Relaxed structures: CoCu3Al3

Biaxial strain was applied to CoCu3Al3 in the (0001) plane. Positive strain is tensile. The atoms and the rest of the lattice relaxed, so that the only stress is the imposed one.

CoCu3Al3 (R3m), -1.2% biaxial strain in the (0001) plane, spin-polarized, relaxed in PBEsol (VASP):
{"group": "R3m", "cell": {"a": 2.661, "c": 42.459}, "sites": [["Al", "3a", 0, 0, 0.1464], ["Al", "3a", 0, 0, 0.5688], ["Al", "3a", 0, 0, 0.7139], ["Co", "3a", 0, 0, 0.8575], ["Cu", "3a", 0, 0, 0.2846], ["Cu", "3a", 0, 0, 0.4298], ["Cu", "3a", 0, 0, 0.9989]]}

CoCu3Al3 (R3m), +1.2% biaxial strain in the (0001) plane, spin-polarized, relaxed in PBEsol (VASP):
{"group": "R3m", "cell": {"a": 2.726, "c": 41.905}, "sites": [["Al", "3a", 0, 0, 0.2862], ["Al", "3a", 0, 0, 0.4311], ["Al", "3a", 0, 0, 0.8536], ["Co", "3a", 0, 0, 0.1424], ["Cu", "3a", 0, 0, 0.0011], ["Cu", "3a", 0, 0, 0.5703], ["Cu", "3a", 0, 0, 0.7152]]}

CoCu3Al3 (R3m), +2.4% biaxial strain in the (0001) plane, spin-polarized, relaxed in PBEsol (VASP):
{"group": "R3m", "cell": {"a": 2.758, "c": 41.624}, "sites": [["Al", "3a", 0, 0, 0.1464], ["Al", "3a", 0, 0, 0.5689], ["Al", "3a", 0, 0, 0.7138], ["Co", "3a", 0, 0, 0.8576], ["Cu", "3a", 0, 0, 0.2848], ["Cu", "3a", 0, 0, 0.4296], ["Cu", "3a", 0, 0, 0.9989]]}

CoCu3Al3 (R3m), +2.4% biaxial strain in the (0001) plane, other dimensions held, spin-polarized, relaxed in PBEsol (VASP):
{"group": "R3m", "cell": {"a": 2.758, "c": 42.183}, "sites": [["Al", "3a", 0, 0, 0.1465], ["Al", "3a", 0, 0, 0.5687], ["Al", "3a", 0, 0, 0.7138], ["Co", "3a", 0, 0, 0.8576], ["Cu", "3a", 0, 0, 0.2847], ["Cu", "3a", 0, 0, 0.4297], ["Cu", "3a", 0, 0, 0.9989]]}
